Magnetic moments of Ho2NiGe3 (P6/mmm)

The starting structure is that of Er2RhSi3 (P63/mmc), with Er replaced by Ho, Rh replaced by Ni, and Si replaced by Ge.

Method
VASP relaxed the atoms and the lattice in PBE, with PBE PAW potentials (Ni_pv, Ge_d, Ho_3), a 520 eV cutoff, Gaussian smearing of 0.1 eV and 4×4×3 k-points along the computed cell's own vectors. The spins are collinear and spin–orbit coupling is left out, so no moment has an orbital part. An atom's moment is the part within a sphere round it, so the atoms' moments needn't add up to the cell's.

Computing times, on virtual CPUs of a shared server
Method | k-points | Work | Runs | Total CPU time
PBE (VASP) | 4×4×3 | 1 cell of 24 atoms, relaxed | 4 | 3.1 h
A total includes any relaxation, mostly from another method's geometry, and further runs for band edges, spin states, other properties or references, whose cells and meshes can differ.

The 4f electrons of Ho are frozen in the core, as in Ho³⁺, so no computed moment includes theirs. By Hund's rules the free ion has 10 μB, from spin and orbit together, and a crystal's field can lower that. The PBE formation energy is against the pure elements, each relaxed by the same method, and has no fitted corrections. In a test on known compounds, such values lay typically 0.05 eV per atom from measured enthalpies, and over 0.18 in one case of ten. It doesn't show whether the crystal is stable against other compounds.

Structure
The crystal is hexagonal (P6/mmm). Its 24-atom cell in JSON:
{"lattice_angstrom": [[8.2043, 0.0, 0.0], [-4.1021, 7.1051, 0.0], [0.0, 0.0, 8.0448]], "species": ["Ni", "Ni", "Ni", "Ni", "Ge", "Ge", "Ge", "Ge", "Ge", "Ge", "Ge", "Ge", "Ge", "Ge", "Ge", "Ge", "Ho", "Ho", "Ho", "Ho", "Ho", "Ho", "Ho", "Ho"], "fractional": [[0.6667, 0.3333, 0.5], [0.3333, 0.6667, 0.5], [0.3333, 0.6667, 0.0], [0.6667, 0.3333, 0.0], [0.827, 0.6539, 0.0], [0.3461, 0.173, 0.0], [0.827, 0.173, 0.0], [0.173, 0.827, 0.5], [0.6539, 0.827, 0.0], [0.173, 0.3461, 0.5], [0.6539, 0.827, 0.5], [0.3461, 0.173, 0.5], [0.827, 0.173, 0.5], [0.173, 0.827, 0.0], [0.173, 0.3461, 0.0], [0.827, 0.6539, 0.5], [0.5, 0.5, 0.75], [0.5, 0.0, 0.75], [0.0, 0.5, 0.25], [0.5, 0.5, 0.25], [0.5, 0.0, 0.25], [0.0, 0.5, 0.75], [0.0, 0.0, 0.25], [0.0, 0.0, 0.75]]}

Spin moments in μB, without the 4f electrons of Ho, in the same order of atoms:
PBE: 0.00 0.00 0.00 0.00 0.00 0.00 0.00 0.00 0.00 0.00 0.00 0.00 0.00 0.00 0.00 0.00 0.00 0.00 0.00 0.00 0.00 0.00 0.00 0.00

Results
Property | Method and value
Net spin moment of the 24-atom cell, without the 4f electrons of Ho | PBE gives 0.00 μB
Formation energy | PBE gives −0.727 eV/atom
Volume | PBE gives 19.54 Å³ per atom

In PBE the state given has no atom with a moment of 0.1 μB or more, and no gap or one of under 0.1 eV. Its spins started with sizes of 1.5 μB on Ni. The crystal was first relaxed from a start with parallel spins, and two other patterns of signs were then tried at that geometry. Both ended with much the same moments as the first. An order that wasn't tried may lie lower. The relaxation kept the symmetry of the atoms and their starting spins. Any distortions of under 0.02 Å were then averaged out. The crystal started in the space group P63/mmc and ended in P6/mmm.